Relaxed structures: TaMo2S5Se

In a sheet of TaMo2S5Se, every Mo atom was replaced by W or Re. Each began in the structure of TaMo2S5Se, and the atoms and the in-plane lattice relaxed within its symmetry.

A sheet of TaMo2S5Se, relaxed in PBE (VASP):
9
Lattice="3.2757 0 0 -1.6379 8.4983 0 0 0 16.2893" pbc="T T F"
Se 0 3.774 6.49
S 1.638 0.953 6.661
S 1.638 6.594 6.682
Ta 0 0.024 8.234
Mo 1.638 2.837 8.194
Mo 0 5.651 8.206
S 0 3.771 9.698
S 1.638 0.989 9.786
S 1.638 6.567 9.755

A sheet of TaMo2S5Se, relaxed in optB88-vdW (CP2K):
9
Lattice="3.2784 0 0 -1.6392 8.5078 0 0 0 16.2893" pbc="T T F"
Se 0 3.779 6.472
S 1.639 0.941 6.66
S 1.639 6.614 6.675
Ta 0 0.022 8.237
Mo 1.639 2.839 8.193
Mo 0 5.66 8.206
S 0 3.775 9.708
S 1.639 0.979 9.791
S 1.639 6.586 9.765

A sheet of TaW2S5Se, relaxed in PBE (VASP):
9
Lattice="3.2728 0 0 -1.6364 8.5043 0 0 0 16.314" pbc="T T F"
Se 0 3.775 6.501
S 1.636 0.956 6.676
S 1.636 6.6 6.696
W 1.636 2.83 8.214
W 0 5.66 8.224
Ta 0 0.026 8.252
S 0 3.773 9.728
S 1.636 0.993 9.809
S 1.636 6.569 9.778

A sheet of TaW2S5Se, relaxed in optB88-vdW (CP2K):
9
Lattice="3.2716 0 0 -1.6358 8.5006 0 0 0 16.314" pbc="T T F"
Se 0 3.773 6.487
S 1.636 0.948 6.677
S 1.636 6.605 6.693
W 1.636 2.826 8.213
W 0 5.66 8.225
Ta 0 0.026 8.255
S 0 3.771 9.73
S 1.636 0.988 9.814
S 1.636 6.571 9.784

A sheet of TaRe2S5Se, relaxed in PBE (VASP):
9
Lattice="3.2185 0 0 -1.6092 8.4982 0 0 0 16.287" pbc="T T F"
S 1.609 0.944 6.621
Se 0 3.79 6.563
S 1.609 6.614 6.666
Ta 0 0 8.234
Re 1.609 2.725 8.212
Re 0 5.747 8.204
S 0 3.791 9.652
S 1.609 0.971 9.834
S 1.609 6.578 9.768

A sheet of TaRe2S5Se, relaxed in optB88-vdW (CP2K):
9
Lattice="3.2151 0 0 -1.6075 8.4924 0 0 0 16.287" pbc="T T F"
Se 0 3.789 6.543
S 1.608 0.936 6.622
S 1.608 6.617 6.657
Re 1.608 2.721 8.212
Re 0 5.747 8.204
Ta 1.608 8.489 8.237
S 0 3.791 9.661
S 1.608 0.967 9.839
S 1.608 6.575 9.779
